Magnetic moments of Co2Os2O7 (Fd-3m)

The starting structure is that of Cd2Os2O7 (Fd-3m), with Cd replaced by Co.

VASP relaxed the atoms and the lattice in PBE+U, with PBE PAW potentials (O, Co, Os), a 520 eV cutoff, Gaussian smearing of 0.05 eV, U = 3.32 eV on Co d and 4×4×4 k-points along the computed cell's own vectors. r2SCAN was run once at that geometry, with no U, from the same starting spins. The spins are collinear and spin–orbit coupling is left out, so no moment has an orbital part. An atom's moment is the part within a sphere round it, so the atoms' moments needn't add up to the cell's. In a test, such moments on V to Ni lay typically 0.2 to 0.4 μB from measured ordered moments. In a test, a search of spin orders like the one below ended with antiparallel spins for three in four known antiferromagnets, and with parallel ones for seven in eight ferromagnets.

Computing times, on virtual CPUs of a shared Intel Xeon server
Method | k-points | Work | Runs | Total CPU time
PBE+U (VASP) | 4×4×4 | 1 cell of 22 atoms, relaxed | 5 | 3.7 h
r2SCAN (VASP) | 4×4×4 | 1 cell of 22 atoms, fixed geometry | 1 | 2.3 h
A total includes any relaxation, mostly from another method's geometry, and further runs for band edges, spin states, other properties or references, whose cells and meshes can differ.

A machine-learned potential finds that the relaxed structure, once disturbed, distorts and gains about 20 meV per atom or more. In a metal, r2SCAN tends to overstate moments. The PBE+U formation energy is against the pure elements, each relaxed by the same method but with no U on Co. It includes the fitted corrections of Wang et al. (2021) that the Materials Project uses: −0.687 eV for each O and −1.638 eV for each Co. In a test on known compounds, such values lay typically 0.05 eV per atom from measured enthalpies, and over 0.18 in one case of ten. It doesn't show whether the crystal is stable against other compounds.

The crystal is cubic, Fd-3m (No. 227, origin choice 1), with a = 9.997 Å. These and the sites are of the conventional cell, and the computed one has 22 atoms.

Element | Site | Position | Spin moment in PBE+U (μB) | Spin moment in r2SCAN (μB)
O | 8a | 0, 0, 0 | 0.00 | 0.05
O | 48f | 0, 0, 0.2957 | −0.03 | −0.06
Co | 16c | 0.1250, 0.1250, 0.1250 | 2.70 | 2.66
Os | 16d | 0.1250, 0.1250, 0.6250 | −0.62 | −1.00

Net spin moment of the 22-atom cell: PBE+U gives 7.97 μB, r2SCAN gives 6.09 μB
Formation energy: PBE+U gives −1.263 eV/atom
Volume: PBE+U gives 11.35 Å³ per atom

In PBE+U the state given has antiparallel spins that don't cancel, and no gap or one of under 0.1 eV. Its spins started with sizes of 4 μB on Co and 1 μB on Os. The crystal was first relaxed from a start with parallel spins, and two other patterns of signs were then tried at that geometry. The first state is the one given. The nearest other had antiparallel spins that cancel, and lay 8 meV per atom of Co or Os above it. So small a difference leaves the true order open. The relaxation kept the symmetry of the atoms and their starting spins. Any distortions of under 0.02 Å were then averaged out. r2SCAN reached another spin state than PBE+U did.